Relaxed structures: FePt4Pd3

Superlattices of FePt4Pd3 and FeCo4Pd3 were built with (001) interfaces. Each has n planes of Pt and then n of Co, and n was varied. Each stands free: its atoms and lattice relaxed, so the two kinds of layer share one in-plane lattice. The two pure crystals are given unstrained, in the same structure.

FePt4Pd3 (I4/mmm), spin-polarized, relaxed in SOGGA (VASP):
{"group": "I4/mmm", "cell": {"a": 3.855, "c": 15.394}, "sites": [["Fe", "2a", 0, 0, 0], ["Pd", "2b", 0, 0, 0.5], ["Pd", "4e", 0, 0, 0.2516], ["Pt", "8g", 0, 0.5, 0.121]]}

FeCo2Pt2Pd3 (I4mm), 1 + 1 superlattice, spin-polarized, relaxed in SOGGA (VASP):
{"group": "I4mm", "cell": {"a": 3.777, "c": 14.847}, "sites": [["Co", "4b", 0, 0.5, 0.1224], ["Fe", "2a", 0, 0, 0.0084], ["Pd", "2a", 0, 0, 0.2415], ["Pd", "2a", 0, 0, 0.5085], ["Pd", "2a", 0, 0, 0.7397], ["Pt", "4b", 0, 0.5, 0.3786]]}

FeCo2Pt2Pd3 (P4/nmm), 2 + 2 superlattice, spin-polarized, relaxed in SOGGA (VASP):
{"group": "P4/nmm", "origin": 2, "cell": {"a": 3.775, "c": 14.862}, "sites": [["Co", "4f", 0.25, 0.75, 0.1203], ["Fe", "2c", 0.25, 0.25, 0.2326], ["Pd", "2c", 0.25, 0.25, 0.5012], ["Pd", "2c", 0.25, 0.25, 0.7663], ["Pd", "2c", 0.25, 0.25, 0.9994], ["Pt", "4f", 0.25, 0.75, 0.3633]]}

FeCo4Pd3 (I4/mmm), spin-polarized, relaxed in SOGGA (VASP):
{"group": "I4/mmm", "cell": {"a": 3.659, "c": 14.485}, "sites": [["Co", "8g", 0, 0.5, 0.1221], ["Fe", "2a", 0, 0, 0], ["Pd", "2b", 0, 0, 0.5], ["Pd", "4e", 0, 0, 0.2504]]}
